Relaxed structures from a DFT study of Bi on Hf's site in HfO2 (P21/c)

They can include metastable forms and reference structures, such as a clean host or a free molecule. Learned potentials proposed many of the starting structures, and made any amorphous part.

A periodic cell (BiHf23O48, charge +1), relaxed in DD-RSH-CAM:
72
Lattice="5.9776 -5.1817 -5.2301 5.9776 5.1817 -5.2301 3.3847 0 10.4407" pbc="T T T"
O 8.491 0.879 -7.051
Hf 10.167 -0.232 -6.743
Hf 7.285 -2.792 -6.341
Hf 7.319 2.369 -6.328
O 9.008 -1.731 -6.007
O 10.849 1.264 -5.369
O 11.316 -1.261 -5.12
O 6.203 -1.245 -5.118
O 6.214 3.959 -5.089
O 8.024 -3.464 -4.436
O 8.046 1.722 -4.436
Hf 9.772 2.775 -4.166
Hf 9.782 -2.375 -4.13
Hf 6.873 0.213 -3.702
Hf 11.991 0.21 -3.724
O 8.585 -0.881 -3.416
O 5.329 -3.871 -2.757
O 10.428 1.325 -2.753
O 5.308 1.336 -2.725
O 5.766 -1.338 -2.502
O 10.899 -1.334 -2.513
O 5.799 3.853 -2.502
O 7.625 -4.308 -1.826
O 2.496 0.885 -1.815
O 7.619 0.871 -1.827
O 12.726 0.879 -1.846
Hf 14.426 -0.2 -1.559
Hf 4.206 -0.202 -1.524
Hf 9.336 -0.209 -1.541
Hf 6.44 -2.769 -1.077
Hf 6.458 2.362 -1.076
O 3.036 -1.711 -0.792
O 8.157 -1.714 -0.805
O 8.16 3.469 -0.804
O 4.878 1.256 -0.11
O 9.995 1.26 -0.134
O 5.35 -1.265 0.111
O 10.465 -1.258 0.099
O 7.183 -3.464 0.776
O 7.188 1.712 0.789
O 12.301 1.711 0.773
Hf 8.895 -2.368 1.074
Hf 8.9 2.797 1.08
Bi 0.898 0.19 1.548
Hf 6.006 0.211 1.523
Hf 11.125 0.21 1.503
O 2.636 -0.858 1.816
O 7.713 -0.879 1.813
O 12.833 -0.891 1.823
O 7.722 4.307 1.801
O 9.552 -3.841 2.478
O 4.446 1.334 2.502
O 9.57 1.329 2.479
O 4.893 -1.334 2.726
O 10.027 -1.325 2.71
O 10.019 3.848 2.731
O 6.75 0.878 3.398
Hf 3.394 -0.216 3.738
Hf 8.464 -0.2 3.681
Hf 5.577 -2.81 4.128
Hf 5.58 2.384 4.13
O 7.285 -1.709 4.419
O 7.313 3.459 4.423
O 9.123 -3.915 5.077
O 4.016 1.259 5.108
O 9.132 1.279 5.093
O 4.486 -1.258 5.345
O 6.313 1.714 6.012
Hf 8.015 -2.352 6.283
Hf 8.008 2.782 6.305
Hf 5.137 0.213 6.756
O 6.849 -0.871 7.038

A periodic cell (BiHf23O48, charge -1), relaxed in DD-RSH-CAM:
72
Lattice="5.9776 -5.1817 -5.2301 5.9776 5.1817 -5.2301 3.3847 0 10.4407" pbc="T T T"
O 8.45 0.836 -7.03
Hf 10.195 -0.212 -6.762
Hf 7.311 -2.792 -6.32
Hf 7.293 2.371 -6.321
O 9.031 -1.697 -6.044
O 10.864 1.23 -5.304
O 6.119 3.791 -5.252
O 6.219 -1.257 -5.11
O 11.344 -1.26 -5.096
O 8.07 -3.335 -4.458
O 8.032 1.742 -4.417
Hf 9.779 -2.355 -4.152
Hf 9.793 2.761 -4.146
Hf 6.874 0.202 -3.705
Hf 11.991 0.207 -3.695
O 8.618 -0.836 -3.419
O 5.304 1.276 -2.743
O 10.421 1.33 -2.715
O 5.204 -3.766 -2.617
O 5.817 -1.326 -2.499
O 10.891 -1.328 -2.494
O 5.668 3.721 -2.439
O 2.504 0.859 -1.802
O 7.615 0.867 -1.809
O 12.719 0.857 -1.82
O 7.667 -4.3 -1.684
Hf 4.223 -0.229 -1.535
Hf 9.327 -0.212 -1.526
Hf 14.441 -0.224 -1.547
Hf 6.437 -2.808 -1.069
Hf 6.432 2.347 -1.075
O 3.036 -1.725 -0.787
O 8.159 -1.715 -0.798
O 8.157 3.442 -0.804
O 4.878 1.241 -0.112
O 9.993 1.256 -0.117
O 5.352 -1.271 0.108
O 10.454 -1.258 0.114
O 7.159 -3.428 0.843
O 7.177 1.713 0.816
O 12.292 1.724 0.8
Hf 8.897 -2.382 1.082
Hf 8.895 2.791 1.075
Bi 0.977 0.166 1.539
Hf 6.006 0.193 1.543
Hf 11.129 0.21 1.519
O 7.739 -0.861 1.805
O 12.84 -0.857 1.774
O 7.731 4.31 1.799
O 2.808 -0.895 1.873
O 9.579 -3.86 2.454
O 4.455 1.339 2.499
O 9.55 1.334 2.487
O 10.024 -1.338 2.715
O 10.044 3.842 2.681
O 5.025 -1.348 2.754
O 6.756 0.876 3.412
Hf 3.393 -0.231 3.738
Hf 8.463 -0.22 3.697
Hf 5.602 -2.811 4.143
Hf 5.569 2.379 4.134
O 7.282 -1.695 4.44
O 7.22 3.485 4.417
O 9.051 -3.845 4.98
O 9.124 1.218 5.101
O 4.031 1.256 5.12
O 4.484 -1.262 5.336
O 6.322 1.703 6.018
Hf 8.052 -2.395 6.308
Hf 8.017 2.782 6.294
Hf 5.152 0.199 6.753
O 6.867 -0.892 7.043

A periodic cell (BiHf23O48, net moment 1 μB), relaxed in DD-RSH-CAM:
72
Lattice="5.9776 -5.1817 -5.2301 5.9776 5.1817 -5.2301 3.3847 0 10.4407" pbc="T T T"
O 8.473 0.854 -7.036
Hf 10.187 -0.225 -6.753
Hf 7.298 -2.794 -6.332
Hf 7.307 2.367 -6.32
O 9.025 -1.719 -6.023
O 10.86 1.243 -5.333
O 6.167 3.865 -5.174
O 6.214 -1.251 -5.111
O 11.334 -1.263 -5.103
O 8.05 -3.39 -4.444
O 8.041 1.732 -4.421
Hf 9.787 2.762 -4.154
Hf 9.787 -2.365 -4.137
Hf 6.876 0.205 -3.701
Hf 11.994 0.206 -3.706
O 8.606 -0.859 -3.415
O 5.27 -3.819 -2.678
O 5.307 1.299 -2.732
O 10.428 1.324 -2.731
O 5.794 -1.333 -2.497
O 10.899 -1.333 -2.499
O 5.733 3.774 -2.463
O 7.652 -4.308 -1.754
O 2.502 0.868 -1.804
O 7.62 0.865 -1.815
O 12.725 0.866 -1.83
Hf 4.217 -0.22 -1.525
Hf 9.335 -0.214 -1.53
Hf 14.437 -0.214 -1.55
Hf 6.44 -2.792 -1.072
Hf 6.447 2.351 -1.073
O 3.04 -1.724 -0.786
O 8.161 -1.719 -0.8
O 8.163 3.453 -0.802
O 4.882 1.245 -0.108
O 9.996 1.255 -0.122
O 5.354 -1.271 0.114
O 10.462 -1.261 0.11
O 7.176 -3.451 0.809
O 7.185 1.708 0.806
O 12.299 1.714 0.791
Hf 8.899 -2.377 1.081
Hf 8.9 2.791 1.08
Bi 0.944 0.179 1.546
Hf 6.008 0.2 1.536
Hf 11.129 0.208 1.515
O 2.735 -0.877 1.848
O 7.727 -0.875 1.813
O 12.837 -0.878 1.802
O 7.729 4.305 1.803
O 9.569 -3.854 2.465
O 4.453 1.334 2.504
O 9.562 1.328 2.486
O 4.959 -1.343 2.746
O 10.027 -1.333 2.715
O 10.033 3.841 2.708
O 6.754 0.874 3.408
Hf 3.404 -0.229 3.747
Hf 8.464 -0.213 3.693
Hf 5.593 -2.816 4.141
Hf 5.578 2.379 4.135
O 7.284 -1.703 4.433
O 7.271 3.466 4.421
O 9.083 -3.872 5.019
O 9.129 1.246 5.099
O 4.027 1.254 5.116
O 4.489 -1.264 5.346
O 6.32 1.705 6.018
Hf 8.04 -2.381 6.299
Hf 8.017 2.781 6.304
Hf 5.149 0.203 6.758
O 6.862 -0.886 7.045
